Relaxed structures: Pt3Ni5

The amount of Ag in Pt3Ni5 was varied, by putting it in place of one Ni atom (site 3 of 5) in cells of 32 and 8 atoms. In each cell the atoms and the lattice relaxed.

Pt3Ni5 (R3m), spin-polarized, relaxed in r2SCAN:
{"group": "R3m", "cell": {"a": 2.659, "c": 50.197}, "sites": [["Ni", "3a", 0, 0, 0.0025], ["Ni", "3a", 0, 0, 0.126], ["Ni", "3a", 0, 0, 0.4977], ["Ni", "3a", 0, 0, 0.7546], ["Ni", "3a", 0, 0, 0.8691], ["Pt", "3a", 0, 0, 0.2444], ["Pt", "3a", 0, 0, 0.3784], ["Pt", "3a", 0, 0, 0.6274]]}

Ag substituting for Ni (site 3 of 5) in Pt3Ni5 (R3m), 5% Ag, spin-polarized, relaxed in PBEsol:
{"group": "R3m", "cell": {"a": 5.299, "c": 49.994}, "sites": [["Ag", "3a", 0, 0, 0.9975], ["Ni", "3a", 0, 0, 0.2533], ["Ni", "3a", 0, 0, 0.3692], ["Ni", "3a", 0, 0, 0.5024], ["Ni", "3a", 0, 0, 0.6258], ["Ni", "9b", 0.0001, 0.5, 0.5025], ["Ni", "9b", 0.0012, 0.5006, 0.2541], ["Ni", "9b", 0.0159, 0.5079, 0.3705], ["Ni", "9b", 0.1667, 0.3335, 0.3311], ["Ni", "9b", 0.1751, 0.3502, 0.9578], ["Pt", "3a", 0, 0, 0.1272], ["Pt", "3a", 0, 0, 0.7464], ["Pt", "3a", 0, 0, 0.8782], ["Pt", "9b", 0.0003, 0.5002, 0.1274], ["Pt", "9b", 0.1668, 0.3335, 0.0785], ["Pt", "9b", 0.1668, 0.3336, 0.2114]]}

Ag substituting for Ni (site 3 of 5) in Pt3Ni5 (R3m), 5% Ag, spin-polarized, relaxed in r2SCAN:
{"group": "R3m", "cell": {"a": 5.334, "c": 50.535}, "sites": [["Ag", "3a", 0, 0, 0.5025], ["Ni", "3a", 0, 0, 0.131], ["Ni", "3a", 0, 0, 0.2465], ["Ni", "3a", 0, 0, 0.8742], ["Ni", "3a", 0, 0, 0.9977], ["Ni", "9b", 0.0007, 0.5004, 0.9975], ["Ni", "9b", 0.0026, 0.5013, 0.5023], ["Ni", "9b", 0.0167, 0.5084, 0.8755], ["Ni", "9b", 0.1675, 0.335, 0.5791], ["Ni", "9b", 0.1731, 0.3462, 0.4627], ["Pt", "3a", 0, 0, 0.3724], ["Pt", "3a", 0, 0, 0.6219], ["Pt", "3a", 0, 0, 0.7539], ["Pt", "9b", 0, 0.5, 0.3723], ["Pt", "9b", 0.0003, 0.5001, 0.7553], ["Pt", "9b", 0.0003, 0.5001, 0.6219]]}

Ag substituting for Ni (site 3 of 5) in Pt3Ni5 (R3m), 20% Ag, spin-polarized, relaxed in PBEsol:
8
Lattice="1.3399 2.3208 0 -1.3399 2.3208 0 0 -1.5472 16.9496" pbc="T T T"
Pt 0 1.547 1.95
Pt 0 3.094 4.345
Ni 0 0 6.404
Ag 0 1.547 8.589
Ni 0 3.094 10.789
Ni 0 0 12.631
Pt 0 1.547 14.736
Ni 0 3.094 16.829

Ag substituting for Ni (site 3 of 5) in Pt3Ni5 (R3m), 20% Ag, spin-polarized, relaxed in r2SCAN:
8
Lattice="1.3504 2.339 0 -1.3504 2.339 0 0 -1.5594 17.1497" pbc="T T T"
Pt 0 1.559 1.952
Pt 0 3.119 4.408
Ni 0 0 6.46
Ag 0 1.559 8.694
Ni 0 3.119 10.934
Ni 0 0 12.782
Pt 0 1.559 14.915
Ni 0 3.119 17.03
